Ba2TiSnSe6 (Fm-3m)

Ba2TiSnSe6 was derived from BaZrO3 (R-3c) by replacing Zr by Sn, then replacing 50% of the Sn by Ti in an ordered pattern, then replacing O by Se.

Our DFT code relaxed the cell in r2SCAN, with our DFT code's soft PAW datasets, plane waves to 500 eV, Gaussian smearing of 0.1 eV. A copy was also relaxed with the hybrid HSE06 (our DFT code) and PBEsol (our DFT code).

Computing times, on virtual CPUs of a shared AMD EPYC server
Method | k-points | One run
r2SCAN (our DFT code) | 6×6×6 | 49 s on 1 CPU
r2SCAN (VASP) | 6×6×6 | not given
PBEsol (our DFT code) | 6×6×6 | 41 s on 1 CPU
mBEEF (VASP) | 6×6×6 | not given
TPSS (VASP) | 6×6×6 | not given
HSE06 (our DFT code) | 6×6×6 | 43 s on 12 CPUs
One run is the wall time to compute the 10-atom cell from scratch, at fixed geometry with those k-points, plus any analysis of its bands, orbitals and charges, which differs between methods.

A machine-learned potential finds that this structure, once disturbed, distorts and gains at least 114 meV per atom. HSE06 tends to make a metal's bands too wide and its moments too large, so a GGA is often nearer to measurement. The density of states is a broadened average over interpolated bands, and can be 20% or more from the value at the Fermi level itself.

Property | r2SCAN | HSE06 | PBEsol
Formation energy (eV/atom) | −1.310 | −1.216 | −1.117
Volume per atom (Å³) | 27.94 | 27.60 | 27.18
Bulk modulus (GPa) | n/a | 56 | 54
Density of states at E_F (states/eV per atom) | 0.35 | 0.26 | 0.41
Shear modulus (GPa) | n/a | 24 | 22
Debye temperature from elasticity (K) | n/a | 232 | 219

It has no band gap in r2SCAN, and the states at the Fermi level are mainly Se p. It has none in HSE06 either. With 8×8×8 k-points in place of 6×6×6, r2SCAN gives a density of states at E_F of 0.39 states/eV per atom.

At 0 K, r2SCAN finds it unstable, with imaginary vibration at the zone centre (down to 91i cm⁻¹).

The crystal is cubic (Fm-3m). Its primitive cell in POSCAR format:
Ba2TiSnSe6
1.0
3.669 -2.1183 -5.9914
-3.669 6.3549 0
3.669 6.3549 0
Se Ti Sn Ba
6 1 1 2
Direct
0.7558 0 0.2442
0.2442 0 0.7558
0.7558 0 0.7558
0.2442 0 0.2442
0.7558 0.5116 0.2442
0.2442 0.4884 0.7558
0 0 0
0.5 0 0.5
0.25 0.5 0.25
0.75 0.5 0.75